Relaxed structures: AsTaF8

In AsTaF8, every As atom was replaced by P or Bi. Each began in the structure of AsTaF8, and the atoms and the lattice relaxed within its symmetry.

PTaF8 (Cmmm), held on the lattice of AsTaF8, relaxed in PBE+D3(BJ) (VASP):
{"group": "Cmmm", "cell": {"a": 5.975, "b": 7.461, "c": 6.821}, "sites": [["F", "4i", 0, 0.2537, 0], ["F", "4j", 0, 0.2219, 0.5], ["F", "8o", 0.216, 0, 0.2152], ["P", "2d", 0, 0, 0.5], ["Ta", "2a", 0, 0, 0]]}
